Relaxed structures: KFe2As2

A uniaxial stress strained KFe2As2 along [100]. Positive strain is tensile. Indices refer to the conventional cell of the ordered crystal (I4/mmm). The atoms and the rest of the lattice relaxed, so that the only stress is the imposed one.

KFe2As2 (I4/mmm), -1% uniaxial strain along [100], spin-polarized, relaxed in PBEsol (VASP):
{"group": "Immm", "cell": {"a": 3.651, "b": 3.701, "c": 13.927}, "sites": [["As", "4i", 0, 0, 0.3503], ["Fe", "4j", 0, 0.5, 0.2508], ["K", "2a", 0, 0, 0]]}

KFe2As2 (I4/mmm), -0.5% uniaxial strain along [100], spin-polarized, relaxed in PBEsol (VASP):
{"group": "Immm", "cell": {"a": 3.669, "b": 3.694, "c": 13.894}, "sites": [["As", "4i", 0, 0, 0.3502], ["Fe", "4j", 0, 0.5, 0.2504], ["K", "2a", 0, 0, 0]]}

KFe2As2 (I4/mmm), +0.5% uniaxial strain along [100], spin-polarized, relaxed in PBEsol (VASP):
{"group": "Immm", "cell": {"a": 3.682, "b": 3.706, "c": 13.828}, "sites": [["As", "4i", 0, 0, 0.35], ["Fe", "4j", 0, 0.5, 0.2504], ["K", "2a", 0, 0, 0]]}

KFe2As2 (I4/mmm), +1% uniaxial strain along [100], spin-polarized, relaxed in PBEsol (VASP):
{"group": "Immm", "cell": {"a": 3.676, "b": 3.724, "c": 13.795}, "sites": [["As", "4i", 0, 0, 0.3499], ["Fe", "4j", 0, 0.5, 0.2508], ["K", "2a", 0, 0, 0]]}

KFe2As2 (I4/mmm), +1% uniaxial strain along [100], other dimensions held, spin-polarized, relaxed in PBEsol (VASP):
{"group": "Immm", "cell": {"a": 3.688, "b": 3.724, "c": 13.861}, "sites": [["As", "4i", 0, 0, 0.3494], ["Fe", "4j", 0, 0.5, 0.2506], ["K", "2a", 0, 0, 0]]}
